Hexagonal TiMoRu6 from first principles

TiMoRu6 was built from WMoRu6 (P-6m2; itself made from MoRu3 by substitution) by replacing W by Ti.

Method
VASP relaxed the cell in PBEsol, with PBE PAW potentials (Ti_sv, Mo_sv, Ru_pv), a 450 eV cutoff, Gaussian smearing of 0.1 eV. A copy was also relaxed with the machine-learned potential MACE-MPA-0.

Computing times, on virtual CPUs of a shared server
Method | k-points | One run
PBEsol (VASP) | 8×8×9 | 3 min on 1 CPU
SCAN (VASP) | 8×8×9 | 4 min on 2 CPUs
MACE-MPA-0 | n/a | under 1 s on 1 CPU
One run is the wall time to compute the 8-atom cell from scratch, at fixed geometry with those k-points, plus any analysis of its bands, orbitals and charges, which differs between methods.

The density of states is a broadened average over interpolated bands, and can be 20% or more from the value at the Fermi level itself.

Structure
The crystal is hexagonal (P-6m2). Its primitive cell in fractional coordinates:
a, b, c = 5.45, 5.45, 4.287 Å; α, β, γ = 90°, 90°, 120°
Mo 0.3333 0.6667 0.5
Ru 0.8315 0.1685 0.5
Ru 0.3369 0.1685 0.5
Ru 0.8315 0.6631 0.5
Ru 0.1662 0.8338 0
Ru 0.6677 0.8338 0
Ru 0.1662 0.3323 0
Ti 0.6667 0.3333 0

Properties
Property | Method and value
Formation energy (eV/atom) | PBEsol gives −0.117, MACE-MPA-0 gives −0.144
Volume per atom (Å³) | PBEsol gives 13.78, MACE-MPA-0 gives 14.36
Bulk modulus (GPa) | MACE-MPA-0 gives 267
Density of states at E_F (states/eV per atom) | PBEsol gives 1.26

It has no band gap in PBEsol, and the states at the Fermi level are mainly Ru d.

Stability
At 0 K, MACE-MPA-0 finds no imaginary vibration in a supercell of 64 atoms.